Hg2CrO4 (C2/c)

This crystal was modelled from Hg2MoO4 (C2/c) by replacing Mo by Cr.

How was it computed?
We optimised the atoms and lattice with plane-wave r2SCAN+rVV10 in VASP, keeping the symmetry. For comparison we relaxed it with rev-vdW-DF2 (VASP).

Computing times, on virtual CPUs of a shared Intel Xeon server
Method | k-points | One run
r2SCAN+rVV10 (VASP) | 4×4×5 | not given
rev-vdW-DF2 (VASP) | 4×4×5 | not given
MS2 (GPAW) | 4×4×5 | 34 min on 8 CPUs
One run is the wall time to compute the 14-atom cell from scratch, at fixed geometry with those k-points, plus any analysis of its bands, orbitals and charges, which differs between methods.

An atom moved by 1.0 Å as the cell relaxed, so its bonds may not be those that it was built with. The cell's proportions changed by 47% as it relaxed. The properties listed below are for a state with no moment on Cr. Spin-orbit coupling is left out of the properties listed below, though the crystal holds Hg.

Where are the atoms?
The crystal is monoclinic (C2/c). Its primitive cell in POSCAR format:
Hg2CrO4
1.0
-1.8633 -6.7145 -3.1227
-1.8633 6.7145 -3.1227
5.2671 0 -0.1604
O Cr Hg
8 2 4
Direct
0.3224 0.9027 0.1091
0.6776 0.0973 0.8909
0.7455 0.8824 0.4872
0.8824 0.7455 0.9872
0.9027 0.3224 0.6091
0.1176 0.2545 0.0128
0.2545 0.1176 0.5128
0.0973 0.6776 0.3909
0.8598 0.1402 0.75
0.1402 0.8598 0.25
0.4752 0.2641 0.9749
0.7359 0.5248 0.5251
0.5248 0.7359 0.0251
0.2641 0.4752 0.4749

Cr has 4 O at 1.64 to 1.69 Å.

What does the calculation predict?
Property | r2SCAN+rVV10 | rev-vdW-DF2
Band gap (eV) | 0.81 | 0.86
Formation energy (eV/atom) | −1.160 | −1.234
Volume per atom (Å³) | 16.06 | 16.61
Harmonic-mean electron mass (m_e) | 0.741 | 0.741
Harmonic-mean hole mass (m_e) | 0.60 | 0.66

In r2SCAN+rVV10 the gap is indirect; the valence edge is mainly O p and Hg s.